Relaxed structures: Sr3NBi

Films of Sr3NBi with (11-20) faces were cut to different thicknesses. Each has the bulk's composition, and bare surfaces. Indices refer to the conventional cell of the ordered crystal (P63/mmc). The in-plane lattice was held at the bulk's, and all atoms relaxed.

The (11-20) surface of Sr3NBi (P63/mmc), 7.2 Å film, relaxed in r2SCAN:
20
Lattice="6.3756 0 0 0 12.6969 0 0 0 19.9785" pbc="T T F"
Sr 1.594 5.2 6.819
Sr 4.782 7.497 6.819
N 0 6.348 8.202
N 3.188 6.348 8.202
Bi 1.594 2.283 8.284
Bi 4.782 10.413 8.284
Sr 4.782 4.326 8.384
Sr 1.594 8.371 8.384
Sr 4.782 0.917 9.779
Sr 1.594 11.78 9.779
Sr 1.594 5.431 10.199
Sr 4.782 7.266 10.199
Sr 1.594 2.022 11.595
Sr 4.782 10.675 11.595
Bi 4.782 4.065 11.694
Bi 1.594 8.632 11.694
N 0 0 11.777
N 3.188 0 11.777
Sr 4.782 1.149 13.159
Sr 1.594 11.548 13.159

The (11-20) surface of Sr3NBi (P63/mmc), 7.2 Å film, relaxed in PBEsol:
20
Lattice="6.3049 0 0 0 12.5457 0 0 0 19.9785" pbc="T T F"
Sr 1.576 5.148 6.808
Sr 4.729 7.398 6.808
N 0 6.273 8.208
N 3.152 6.273 8.208
Bi 1.576 2.26 8.323
Bi 4.729 10.286 8.323
Sr 4.729 4.27 8.366
Sr 1.576 8.276 8.366
Sr 4.729 0.909 9.805
Sr 1.576 11.636 9.805
Sr 1.576 5.364 10.173
Sr 4.729 7.182 10.173
Sr 1.576 2.003 11.613
Sr 4.729 10.543 11.613
Bi 4.729 4.013 11.656
Bi 1.576 8.532 11.656
N 0 0 11.771
N 3.152 0 11.771
Sr 4.729 1.125 13.171
Sr 1.576 11.421 13.171

The (11-20) surface of Sr3NBi (P63/mmc), 10.9 Å film, relaxed in r2SCAN:
30
Lattice="6.3756 0 0 0 12.6969 0 0 0 23.6004" pbc="T T F"
Sr 1.594 5.187 6.616
Sr 4.782 7.51 6.616
N 0 6.348 8.022
N 3.188 6.348 8.022
Sr 4.782 4.298 8.295
Sr 1.594 8.398 8.295
Bi 1.594 2.335 8.352
Bi 4.782 10.362 8.352
Sr 1.594 5.394 9.893
Sr 4.782 7.303 9.893
Sr 4.782 0.918 10.033
Sr 1.594 11.779 10.033
N 0 0 11.8
N 3.188 0 11.8
Sr 1.594 1.973 11.8
Bi 4.782 4.307 11.8
Bi 1.594 8.389 11.8
Sr 4.782 10.723 11.8
Sr 4.782 0.918 13.568
Sr 1.594 11.779 13.568
Sr 1.594 5.394 13.707
Sr 4.782 7.303 13.707
Bi 1.594 2.335 15.249
Bi 4.782 10.362 15.249
Sr 4.782 4.298 15.306
Sr 1.594 8.398 15.306
N 0 6.348 15.579
N 3.188 6.348 15.579
Sr 1.594 5.187 16.984
Sr 4.782 7.51 16.984

The (11-20) surface of Sr3NBi (P63/mmc), 10.9 Å film, relaxed in PBEsol:
30
Lattice="6.3049 0 0 0 12.5457 0 0 0 23.6004" pbc="T T F"
Sr 1.576 5.131 6.66
Sr 4.729 7.415 6.66
N 0 6.273 8.066
N 3.152 6.273 8.066
Sr 4.729 4.24 8.324
Sr 1.576 8.305 8.324
Bi 1.576 2.303 8.388
Bi 4.729 10.242 8.388
Sr 1.576 5.33 9.921
Sr 4.729 7.216 9.921
Sr 4.729 0.914 10.05
Sr 1.576 11.632 10.05
N 0 0 11.8
N 3.152 0 11.8
Sr 1.576 1.961 11.8
Bi 4.729 4.239 11.8
Bi 1.576 8.307 11.8
Sr 4.729 10.585 11.8
Sr 4.729 0.914 13.55
Sr 1.576 11.632 13.55
Sr 1.576 5.33 13.68
Sr 4.729 7.216 13.68
Bi 1.576 2.303 15.212
Bi 4.729 10.242 15.212
Sr 4.729 4.24 15.276
Sr 1.576 8.305 15.276
N 0 6.273 15.535
N 3.152 6.273 15.535
Sr 1.576 5.131 16.94
Sr 4.729 7.415 16.94

The (11-20) surface of Sr3NBi (P63/mmc), 14.5 Å film, relaxed in r2SCAN:
40
Lattice="6.3756 0 0 0 12.6969 0 0 0 27.2223" pbc="T T F"
Sr 1.594 5.208 6.673
Sr 4.782 7.488 6.673
N 0 6.348 8.095
N 3.188 6.348 8.095
Bi 1.594 2.352 8.305
Bi 4.782 10.345 8.305
Sr 4.782 4.316 8.354
Sr 1.594 8.381 8.354
Sr 4.782 0.88 9.84
Sr 1.594 11.817 9.84
Sr 1.594 5.392 9.98
Sr 4.782 7.305 9.98
N 0 0 11.637
N 3.188 0 11.637
Sr 1.594 1.959 11.713
Sr 4.782 10.738 11.713
Bi 4.782 4.292 11.851
Bi 1.594 8.405 11.851
Sr 4.782 1.004 13.293
Sr 1.594 11.693 13.293
Sr 1.594 5.345 13.93
Sr 4.782 7.352 13.93
Bi 1.594 2.057 15.371
Bi 4.782 10.64 15.371
Sr 4.782 4.39 15.509
Sr 1.594 8.307 15.509
N 0 6.348 15.585
N 3.188 6.348 15.585
Sr 4.782 0.956 17.243
Sr 1.594 11.741 17.243
Sr 1.594 5.468 17.382
Sr 4.782 7.229 17.382
Sr 1.594 2.032 18.868
Bi 4.782 3.996 18.917
Bi 1.594 8.701 18.917
Sr 4.782 10.665 18.868
N 0 0 19.127
N 3.188 0 19.127
Sr 4.782 1.14 20.55
Sr 1.594 11.557 20.55

The (11-20) surface of Sr3NBi (P63/mmc), 14.5 Å film, relaxed in PBEsol:
40
Lattice="6.3049 0 0 0 12.5457 0 0 0 27.2223" pbc="T T F"
Sr 1.576 5.15 6.731
Sr 4.729 7.396 6.731
N 0 6.273 8.151
N 3.152 6.273 8.151
Bi 1.576 2.32 8.366
Sr 4.729 4.257 8.398
Sr 1.576 8.289 8.398
Bi 4.729 10.226 8.366
Sr 4.729 0.881 9.893
Sr 1.576 11.664 9.893
Sr 1.576 5.327 10.02
Sr 4.729 7.219 10.02
N 0 0 11.67
N 3.152 0 11.67
Sr 1.576 1.947 11.744
Sr 4.729 10.599 11.744
Bi 4.729 4.23 11.862
Bi 1.576 8.315 11.862
Sr 4.729 0.992 13.318
Sr 1.576 11.553 13.318
Sr 1.576 5.281 13.905
Sr 4.729 7.265 13.905
Bi 1.576 2.042 15.36
Bi 4.729 10.503 15.36
Sr 4.729 4.326 15.478
Sr 1.576 8.219 15.478
N 0 6.273 15.552
N 3.152 6.273 15.552
Sr 4.729 0.946 17.203
Sr 1.576 11.599 17.203
Sr 1.576 5.391 17.33
Sr 4.729 7.154 17.33
Sr 1.576 2.016 18.825
Sr 4.729 10.529 18.825
Bi 4.729 3.953 18.857
Bi 1.576 8.593 18.857
N 0 0 19.071
N 3.152 0 19.071
Sr 4.729 1.123 20.491
Sr 1.576 11.422 20.491
